Relaxed structures: PdSeS

Films of PdSeS with (100) faces were cut to different thicknesses. Each has the bulk's composition, and bare surfaces. Indices refer to the conventional cell of the ordered crystal (Pca21). The in-plane lattice was held at the bulk's, and all atoms relaxed.

PdSeS (Pca21), relaxed in PBEsol (Quantum ESPRESSO):
{"group": "Pca2_1", "cell": {"a": 5.72, "b": 5.629, "c": 7.373}, "sites": [["Pd", "4a", 0.0022, 0.2568, 0.4944], ["S", "4a", 0.1187, 0.3623, 0.9117], ["Se", "4a", 0.112, 0.8569, 0.594]]}

The (100) surface of PdSeS (Pca21), 5.8 Å film, relaxed in PBEsol (Quantum ESPRESSO):
12
Lattice="5.6293 0 0 0 7.374 0 0 0 17.2338" pbc="T T F"
Se 4.947 0.893 6.383
S 2.14 2.681 6.363
Pd 4.171 2.955 7.395
Pd 1.445 0.762 7.474
Se 0.692 3.971 7.54
S 3.493 7.173 7.738
S 3.493 3.486 9.496
Se 0.692 0.284 9.694
Pd 1.445 4.449 9.76
Pd 4.171 6.642 9.838
Se 4.947 4.58 10.851
S 2.14 6.368 10.871

The (100) surface of PdSeS (Pca21), 8.7 Å film, relaxed in PBEsol (Quantum ESPRESSO):
18
Lattice="5.6293 0 0 0 7.374 0 0 0 20.1223" pbc="T T F"
S 2.224 2.686 6.338
Se 4.988 0.78 6.353
Pd 4.297 2.984 7.231
Pd 1.544 0.622 7.295
Se 0.85 3.964 7.629
S 3.604 7.135 7.846
S 3.613 3.11 9.414
Se 0.749 0.824 9.572
Pd 1.461 3.705 10.01
Pd 4.168 0.018 10.113
Se 4.881 4.511 10.551
S 2.016 6.797 10.708
S 2.025 3.448 12.276
Se 4.78 0.277 12.493
Pd 4.085 4.309 12.828
Pd 1.332 6.671 12.891
Se 0.641 4.467 13.769
S 3.406 6.373 13.784

The (100) surface of PdSeS (Pca21), 11.6 Å film, relaxed in PBEsol (Quantum ESPRESSO):
24
Lattice="5.6293 0 0 0 7.374 0 0 0 23.0109" pbc="T T F"
Se 4.946 0.794 6.356
S 2.176 2.648 6.374
Pd 1.515 0.566 7.273
Pd 4.254 2.977 7.256
Se 0.796 3.989 7.614
S 3.575 7.057 7.806
S 3.534 3.181 9.406
Se 0.717 0.681 9.533
Pd 1.386 3.744 9.99
Pd 4.118 7.343 10.079
Se 4.783 4.494 10.702
S 1.976 6.769 10.842
S 1.976 3.082 12.169
Se 4.783 0.807 12.308
Pd 4.118 3.656 12.932
Pd 1.386 0.057 13.021
Se 0.717 4.368 13.478
S 3.534 6.868 13.605
S 3.575 3.37 15.205
Se 0.796 0.302 15.397
Pd 1.515 4.253 15.738
Pd 4.254 6.664 15.755
S 2.176 6.335 16.637
Se 4.946 4.481 16.655
